Relaxed structures: OsSe2

Films of OsSe2 with (001) faces were cut to different thicknesses. Each has the bulk's composition, and bare surfaces. The in-plane lattice was held at the bulk's, and all atoms relaxed.

OsSe2 (Pa-3), relaxed in PBEsol (GPAW):
{"group": "Pa-3", "cell": {"a": 5.931}, "sites": [["Os", "4a", 0, 0, 0], ["Se", "8c", 0.1226, 0.6226, 0.8774]]}

The (001) surface of OsSe2 (Pa-3), 5.9 Å film, relaxed in PBEsol (GPAW):
12
Lattice="5.9311 0 0 0 5.9311 0 0 0 17.4257" pbc="T T F"
Se 5.142 2.176 6.507
Se 3.754 5.141 6.507
Os 5.862 0.038 7.38
Os 3.035 3.003 7.38
Se 2.204 0.752 7.88
Se 0.762 3.718 7.88
Se 5.17 0.752 9.546
Se 3.727 3.718 9.546
Os 2.896 0.038 10.046
Os 0.07 3.003 10.046
Se 2.177 2.176 10.919
Se 0.789 5.141 10.919

The (001) surface of OsSe2 (Pa-3), 8.9 Å film, relaxed in PBEsol (GPAW):
18
Lattice="5.9311 0 0 0 5.9311 0 0 0 20.397" pbc="T T F"
Se 5.166 2.215 6.518
Se 3.73 5.181 6.518
Os 5.872 0.069 7.348
Os 3.024 3.035 7.348
Se 2.229 0.769 7.914
Se 0.737 3.735 7.914
Se 5.19 0.739 9.477
Se 3.706 3.705 9.477
Os 2.966 0 10.198
Os 0 2.966 10.198
Se 2.225 2.226 10.92
Se 0.741 5.192 10.92
Se 5.194 2.197 12.483
Se 3.702 5.162 12.483
Os 2.907 2.896 13.049
Os 0.059 5.862 13.049
Se 2.201 0.75 13.879
Se 0.765 3.716 13.879

The (001) surface of OsSe2 (Pa-3), 11.9 Å film, relaxed in PBEsol (GPAW):
24
Lattice="5.9311 0 0 0 5.9311 0 0 0 23.3682" pbc="T T F"
Se 5.166 2.199 6.52
Se 3.73 5.164 6.52
Os 5.872 0.054 7.349
Os 3.025 3.02 7.349
Se 2.226 0.754 7.913
Se 0.74 3.719 7.913
Se 5.192 0.721 9.48
Se 3.704 3.686 9.48
Os 0.004 2.948 10.186
Os 2.962 5.914 10.186
Se 2.238 2.22 10.939
Se 0.727 5.186 10.939
Se 5.204 2.22 12.429
Se 3.693 5.186 12.429
Os 2.97 2.948 13.182
Os 5.927 5.914 13.182
Se 2.227 0.721 13.888
Se 0.739 3.686 13.888
Se 5.191 0.754 15.455
Se 3.705 3.719 15.455
Os 2.906 0.054 16.019
Os 0.059 3.02 16.019
Se 2.201 2.199 16.848
Se 0.765 5.164 16.848
